Crystal record: InAlTe2 (Cc)

This crystal was derived from InAlSe2 (Cc) by replacing Se by Te.

How was it computed?
We optimised the atoms and lattice with plane-wave PBEsol in VASP, keeping the symmetry. We then ran the hybrid HSE06 (VASP) and mBJ (VASP) on the result. For comparison we relaxed it with the machine-learned potential PET-OMAD-S.

Computing times, on virtual CPUs of a shared Intel Xeon server
Method | k-points | One run
PBEsol (VASP) | 5×5×5 | 2.7 min on 1 CPU
mBJ (VASP) | 5×5×5 | 4.5 min on 1 CPU
mTASK (VASP) | 5×5×5 | 23 min on 1 CPU
HSE06 (VASP) | 3×3×3 | 4.1 min on 8 CPUs
PET-OMAD-S | n/a | under 1 s on 1 CPU
One run is the wall time to compute the 8-atom cell from scratch, at fixed geometry with those k-points, plus any analysis of its bands, orbitals and charges, which differs between methods.

Spin-orbit coupling is left out of the properties listed below, though the crystal holds Te.

Where are the atoms?
The crystal is monoclinic, Cc (No. 9), with a = 10.602 Å, b = 8.460 Å, c = 6.984 Å, β = 130.2°. Its sites are Al 4a (0.0737, 0.622, 0.007); Te 4a (0.1364, 0.663, 0.433), 4a (0.2888, 0.180, 0.558); In 4a (0.4687, 0.462, 0.493).

What does the calculation predict?
Property | Method and value
Band gap (eV) | PBEsol gives 0.17, HSE06 gives 0.52, mBJ gives 0.43
Formation energy (eV/atom) | PBEsol gives −0.289, PET-OMAD-S gives −0.290
Volume per atom (Å³) | PBEsol gives 29.91, PET-OMAD-S gives 29.74
Bulk modulus (GPa) | PBEsol gives 23, PET-OMAD-S gives 21
Shear modulus (GPa) | PBEsol gives 15, PET-OMAD-S gives 14
Debye temperature from elasticity (K) | PBEsol gives 178, PET-OMAD-S gives 170
Highest TO phonon at Γ (cm⁻¹) | PBEsol gives 321, PET-OMAD-S gives 318

The PBEsol gap is so narrow that the bands may be crossed or inverted. mTASK in the program VASP disagrees on the band gap, giving 0.85 eV.

What is known of its stability?
At 0 K, PBEsol finds a vibration that is very soft or unstable, though PBEsol in the program GPAW finds no imaginary vibration at the zone centre.